Relaxed structures: Zn5S4Se

The amount of P in Zn5S4Se was varied, by putting it in place of one S atom (site 2 of 4) in cells of 30 and 10 atoms. In each cell the atoms and the lattice relaxed.

Zn5S4Se (R3m), relaxed in r2SCAN+D3(BJ) (VASP):
{"group": "R3m", "cell": {"a": 3.828, "c": 47.006}, "sites": [["S", "3a", 0, 0, 0.2173], ["S", "3a", 0, 0, 0.4848], ["S", "3a", 0, 0, 0.6815], ["S", "3a", 0, 0, 0.9495], ["Se", "3a", 0, 0, 0.0837], ["Zn", "3a", 0, 0, 0.1355], ["Zn", "3a", 0, 0, 0.2668], ["Zn", "3a", 0, 0, 0.5344], ["Zn", "3a", 0, 0, 0.7308], ["Zn", "3a", 0, 0, 0.9989]]}

P substituting for S (site 2 of 4) in Zn5S4Se (R3m), 8.33% P, relaxed in PBEsol (VASP):
30
Lattice="-0.0005 0 -6.6098 -0.0003 5.7235 -3.3049 15.7525 0 2.2045" pbc="T T T"
Zn 0.071 3.815 -6.609
S 2.383 3.819 -6.609
Zn 12.749 3.832 -6.598
S 15.056 3.818 -6.607
Zn 6.243 1.908 -5.507
S 8.59 1.908 -5.507
Zn 3.152 0 -4.415
S 5.462 0 -4.411
Zn 9.319 0 -4.374
Se 11.786 0 -4.42
Zn 3.154 3.81 -4.406
S 5.464 3.811 -4.402
Zn 9.32 3.844 -4.422
Se 11.786 3.801 -4.396
Zn 0.071 1.908 -3.304
S 2.383 1.905 -3.304
Zn 12.749 1.892 -3.293
S 15.056 1.906 -3.303
Zn 6.283 0 -2.202
P 8.574 0 -2.203
Zn 6.243 3.816 -2.202
S 8.59 3.816 -2.202
Zn 3.154 1.913 -1.101
S 5.464 1.913 -1.098
Zn 9.32 1.879 -1.117
Se 11.786 1.923 -1.091
Zn 0.072 0 -0.003
S 2.383 0 -0.007
Zn 12.747 0 -0.016
S 15.053 0 -0.001

P substituting for S (site 2 of 4) in Zn5S4Se (R3m), 8.33% P, relaxed in r2SCAN+D3(BJ) (VASP):
30
Lattice="0.0001 0 -6.6185 0.0001 5.7254 -3.3092 15.7484 0 2.2058" pbc="T T T"
Zn 0.067 0 -6.608
Zn 0.066 3.818 -6.605
S 2.381 3.819 -6.602
Zn 12.745 3.828 -6.611
S 15.053 3.819 -6.606
Zn 6.236 1.908 -5.533
S 8.59 1.909 -5.53
Zn 3.149 0 -4.398
S 5.463 0 -4.427
Zn 9.323 0 -4.397
Se 11.79 0 -4.424
Zn 3.148 3.815 -4.395
S 5.461 3.812 -4.422
Zn 9.327 3.846 -4.442
Se 11.791 3.803 -4.407
Zn 0.066 1.908 -3.296
S 2.38 1.907 -3.293
Zn 12.745 1.897 -3.302
S 15.053 1.907 -3.297
Zn 6.291 0 -2.218
P 8.581 0 -2.222
Zn 6.236 3.817 -2.224
S 8.59 3.816 -2.221
Zn 3.148 1.91 -1.086
S 5.461 1.913 -1.113
Zn 9.327 1.879 -1.133
Se 11.791 1.922 -1.098
S 2.381 0 0.012
Zn 12.734 0 -0.01
S 15.045 0 0.01

P substituting for S (site 2 of 4) in Zn5S4Se (R3m), 25% P, relaxed in PBEsol (VASP):
10
Lattice="0 -1.8929 3.2785 0 -1.8929 -3.2785 15.999 1.8929 -1.0928" pbc="T T T"
P 8.656 0 -2.186
Zn 3.189 -1.893 -1.093
S 5.489 -1.893 -1.093
Zn 9.554 -1.893 -1.093
Se 12.004 -1.893 -1.093
Zn 0.09 0 0
S 2.394 0 0
Zn 12.996 0 0
S 15.295 0 0
Zn 6.329 -1.893 1.093

P substituting for S (site 2 of 4) in Zn5S4Se (R3m), 25% P, relaxed in r2SCAN+D3(BJ) (VASP):
10
Lattice="0 -1.894 3.2806 0 -1.894 -3.2806 15.9948 1.894 -1.0935" pbc="T T T"
P 8.658 0 -2.187
Zn 3.184 -1.894 -1.094
S 5.485 -1.894 -1.094
Zn 9.565 -1.894 -1.094
Se 12.005 -1.894 -1.094
Zn 0.085 0 0
S 2.389 0 0
Zn 12.987 0 0
S 15.287 0 0
Zn 6.329 -1.894 1.094
